Relaxed structures: AsTaF8

In AsTaF8 at 1.5 GPa, every As atom was replaced by P or Bi. Each began in the structure of AsTaF8, and the atoms and the lattice relaxed at 1.5 GPa within its symmetry.

PTaF8 (Cmmm), at 1.5 GPa, relaxed in PBE+D3(BJ) (VASP):
{"group": "Cmmm", "cell": {"a": 5.765, "b": 7.296, "c": 6.714}, "sites": [["F", "4i", 0, 0.2591, 0], ["F", "4j", 0, 0.228, 0.5], ["F", "8o", 0.2233, 0, 0.2187], ["P", "2d", 0, 0, 0.5], ["Ta", "2a", 0, 0, 0]]}

BiTaF8 (Cmmm), at 1.5 GPa, relaxed in PBE+D3(BJ) (VASP):
{"group": "Cmmm", "cell": {"a": 5.101, "b": 7.16, "c": 7.363}, "sites": [["Bi", "2d", 0, 0, 0.5], ["F", "4i", 0, 0.2639, 0], ["F", "4j", 0, 0.3128, 0.5], ["F", "8o", 0.2407, 0, 0.2052], ["Ta", "2a", 0, 0, 0]]}
